Computed properties of Cr5Te5S3 (Cm)

This crystal was derived from Cr5Te8 (C2/m) by replacing 37.5% of the Te by S in an ordered pattern.

PBEsol: plane-wave DFT (Quantum ESPRESSO), gave the structure
SevenNet-l3i5: machine-learned potential, relaxed for itself
r2SCAN: meta-GGA DFT (our DFT code), at the PBEsol geometry

Computing times, on virtual CPUs of a shared Intel Xeon (Granite Rapids) server
Method | k-points | One run
PBEsol (Quantum ESPRESSO) | 6×6×5 | not given
r2SCAN (our DFT code) | 6×6×5 | 3.3 min on 8 CPUs
HSE06 (our DFT code) | 3×3×3 | 4.1 min on 8 CPUs
SevenNet-l3i5 | n/a | under 1 s on 1 CPU
One run is the wall time to compute the 13-atom cell from scratch, at fixed geometry with those k-points, plus any analysis of its bands, orbitals and charges, which differs between methods.

The density of states is a broadened average over interpolated bands, and can be 20% or more from the value at the Fermi level itself. The formation energy's elemental references include the S8 molecule. The spins were started parallel, and another order may lie lower.

Property | PBEsol | SevenNet-l3i5 | r2SCAN
Formation energy (eV/atom) | −0.330 | −0.418 | n/a
Spin moment per atom (μB) | 1.08 | n/a | 1.09
Volume per atom (Å³) | 21.51 | 22.76 | n/a
Bulk modulus (GPa) | n/a | 37 | n/a
Density of states within 0.4 eV of E_F (states/eV per atom) | 0.40 | n/a | 0.26

It has no band gap in PBEsol.

At 0 K, SevenNet-l3i5 finds no imaginary vibration at the zone centre.

data_Cr5Te5S3
_symmetry_space_group_name_H-M 'Cm'
_symmetry_Int_Tables_number 8
_cell_length_a 12.035
_cell_length_b 7.407
_cell_length_c 8.233
_cell_angle_alpha 90
_cell_angle_beta 130.35
_cell_angle_gamma 90
loop_
_atom_site_label
_atom_site_fract_x
_atom_site_fract_y
_atom_site_fract_z
Cr1 0.5 0.2232 0.5166
Cr2 0.2656 0 0.0141
Cr3 0.7196 0 0.9563
Cr4 0.0029 0 0.978
S1 0.5061 0 0.325
S2 0.4752 0 0.6868
Te1 0.209 0.2596 0.1918
Te2 0.2944 0.2464 0.8039
Te3 0.0116 0 0.3111
S3 0.0124 0 0.7042